Relaxed structures: YSeF

In YSeF, every Y atom was replaced by Sc or Lu. Each began in the structure of YSeF, and the atoms and the lattice relaxed within its symmetry.

YSeF (P63/mmc), relaxed in r2SCAN (VASP):
{"group": "P6_3/mmc", "cell": {"a": 3.979, "c": 8.002}, "sites": [["F", "2d", "1/3", "2/3", 0.75], ["Se", "2a", 0, 0, 0], ["Y", "2c", "1/3", "2/3", 0.25]]}

YSeF (P63/mmc), relaxed in PBEsol (VASP):
{"group": "P6_3/mmc", "cell": {"a": 3.945, "c": 7.915}, "sites": [["F", "2d", "1/3", "2/3", 0.75], ["Se", "2a", 0, 0, 0], ["Y", "2c", "1/3", "2/3", 0.25]]}

YSeF (P63/mmc), relaxed in LDA (GPAW):
{"group": "P6_3/mmc", "cell": {"a": 3.892, "c": 7.838}, "sites": [["F", "2d", "1/3", "2/3", 0.75], ["Se", "2a", 0, 0, 0], ["Y", "2c", "1/3", "2/3", 0.25]]}

YSeF (P63/mmc), relaxed in AM05 (SIESTA):
{"group": "P6_3/mmc", "cell": {"a": 3.968, "c": 7.892}, "sites": [["F", "2d", "1/3", "2/3", 0.75], ["Se", "2a", 0, 0, 0], ["Y", "2c", "1/3", "2/3", 0.25]]}

ScSeF (P63/mmc), relaxed in PBEsol (VASP):
{"group": "P6_3/mmc", "cell": {"a": 3.725, "c": 7.739}, "sites": [["F", "2d", "1/3", "2/3", 0.75], ["Sc", "2c", "1/3", "2/3", 0.25], ["Se", "2a", 0, 0, 0]]}

ScSeF (P63/mmc), relaxed in LDA (GPAW):
{"group": "P6_3/mmc", "cell": {"a": 3.671, "c": 7.662}, "sites": [["F", "2d", "1/3", "2/3", 0.75], ["Sc", "2c", "1/3", "2/3", 0.25], ["Se", "2a", 0, 0, 0]]}

ScSeF (P63/mmc), relaxed in AM05 (SIESTA):
{"group": "P6_3/mmc", "cell": {"a": 3.741, "c": 7.73}, "sites": [["F", "2d", "1/3", "2/3", 0.75], ["Sc", "2c", "1/3", "2/3", 0.25], ["Se", "2a", 0, 0, 0]]}

LuSeF (P63/mmc), relaxed in r2SCAN (VASP):
{"group": "P6_3/mmc", "cell": {"a": 3.915, "c": 7.905}, "sites": [["F", "2d", "1/3", "2/3", 0.75], ["Lu", "2c", "1/3", "2/3", 0.25], ["Se", "2a", 0, 0, 0]]}

LuSeF (P63/mmc), relaxed in PBEsol (VASP):
{"group": "P6_3/mmc", "cell": {"a": 3.889, "c": 7.825}, "sites": [["F", "2d", "1/3", "2/3", 0.75], ["Lu", "2c", "1/3", "2/3", 0.25], ["Se", "2a", 0, 0, 0]]}

LuSeF (P63/mmc), relaxed in AM05 (SIESTA):
{"group": "P6_3/mmc", "cell": {"a": 3.903, "c": 7.807}, "sites": [["F", "2d", "1/3", "2/3", 0.75], ["Lu", "2c", "1/3", "2/3", 0.25], ["Se", "2a", 0, 0, 0]]}

ScSeF (P63/mmc), held on the lattice of YSeF, relaxed in r2SCAN (VASP):
{"group": "P6_3/mmc", "cell": {"a": 3.979, "c": 8.002}, "sites": [["F", "2d", "1/3", "2/3", 0.75], ["Sc", "2c", "1/3", "2/3", 0.25], ["Se", "2a", 0, 0, 0]]}

ScSeF (P63/mmc), held on the lattice of YSeF, relaxed in PBEsol (VASP):
{"group": "P6_3/mmc", "cell": {"a": 3.944, "c": 7.916}, "sites": [["F", "2d", "1/3", "2/3", 0.75], ["Sc", "2c", "1/3", "2/3", 0.25], ["Se", "2a", 0, 0, 0]]}

ScSeF (P63/mmc), held on the lattice of YSeF, relaxed in AM05 (SIESTA):
{"group": "P6_3/mmc", "cell": {"a": 3.967, "c": 7.895}, "sites": [["F", "2d", "1/3", "2/3", 0.75], ["Sc", "2c", "1/3", "2/3", 0.25], ["Se", "2a", 0, 0, 0]]}
